Relaxed structures: In2Te3

In In2Te3, one Te atom in 21 (6-fold site) was replaced by As or Bi. All runs used one cell of 35 atoms, in which the atoms and the lattice relaxed.

In2Te3 (R-3m), relaxed in PBE+D3(BJ) (GPAW):
{"group": "R-3m", "cell": {"a": 4.271, "c": 28.193}, "sites": [["In", "6c", 0, 0, 0.4011], ["Te", "3a", 0, 0, 0], ["Te", "6c", 0, 0, 0.2117]]}

As substituting for Te (6-fold site) in In2Te3 (R-3m), 1 in 21, relaxed in PBE+D3(BJ) (GPAW):
{"group": "R-3", "cell": {"a": 11.276, "c": 27.849}, "sites": [["As", "3a", 0, 0, 0], ["In", "6c", 0, 0, 0.4033], ["In", "18f", 0.0443, 0.8187, 0.0635], ["In", "18f", 0.0522, 0.8106, 0.2644], ["Te", "6c", 0, 0, 0.2106], ["Te", "18f", 0.0377, 0.7997, 0.4553], ["Te", "18f", 0.0463, 0.8109, 0.6667], ["Te", "18f", 0.0471, 0.8091, 0.8779]]}

Bi substituting for Te (6-fold site) in In2Te3 (R-3m), 1 in 21, relaxed in PBE+D3(BJ) (GPAW) (doubtful):
{"group": "R-3", "cell": {"a": 11.337, "c": 28.0}, "sites": [["Bi", "3a", 0, 0, 0], ["In", "6c", 0, 0, 0.4008], ["In", "18f", 0.0471, 0.2382, 0.2656], ["In", "18f", 0.0484, 0.2395, 0.0681], ["Te", "6c", 0, 0, 0.2119], ["Te", "18f", 0.043, 0.2348, 0.6666], ["Te", "18f", 0.047, 0.2383, 0.4556], ["Te", "18f", 0.0489, 0.239, 0.8772]]}
